Ta2Nb2ZrWN6 (P-6)

This crystal was derived from TaNbMoN3 (P-6; itself made from TaN by substitution) by replacing 50% of the Mo by W in an ordered pattern, then replacing Mo by Zr.

Quantum ESPRESSO relaxed the cell in PBE, with GBRV 1.5 ultrasoft PBE pseudopotentials, cutoffs of 50 Ry for the orbitals and 400 Ry for the density, and Gaussian smearing of 0.1 eV. A copy was also relaxed with the machine-learned potential PET-OMat-S.

Computing times, on virtual CPUs of a shared server
Method | k-points | One run
PBE (Quantum ESPRESSO) | 7×7×6 | 2.1 min on 8 CPUs
r2SCAN+rVV10 (VASP) | 7×7×6 | not given
PET-OMat-S | n/a | under 1 s on 1 CPU
One run is the wall time to compute the 12-atom cell from scratch, at fixed geometry with those k-points, plus any analysis of its bands, orbitals and charges, which differs between methods.

The density of states is a broadened average over interpolated bands, and can be 20% or more from the value at the Fermi level itself.

Formation energy (eV/atom): PBE gives −1.103, PET-OMat-S gives −1.061
Volume per atom (Å³): PBE gives 11.67, PET-OMat-S gives 11.77
Bulk modulus (GPa): PET-OMat-S gives 280
Density of states within 0.4 eV of E_F (states/eV per atom): PBE gives 0.13

It has no band gap in PBE, and the states at the Fermi level are mainly Ta d, Nb d and W d.

At 0 K, PET-OMat-S finds no imaginary vibration in a supercell of 48 atoms.

The crystal is hexagonal (P-6). Its primitive cell in extended XYZ format, in Å:
12
Lattice="0 4.5452 2.6242 0 -4.5452 2.6242 5.8695 0 0" pbc="T T T"
N 0.05 -2.777 3.641
N 2.885 -2.777 3.641
N 0.05 -0.003 3.209
N 2.885 -0.003 3.209
N 0.05 -1.765 1.023
N 2.885 -1.765 1.023
Nb 1.467 -1.515 2.624
Nb 4.402 -1.515 2.624
W 1.467 1.515 2.624
Zr 4.402 1.515 2.624
Ta 5.863 0 0
Ta 2.941 0 0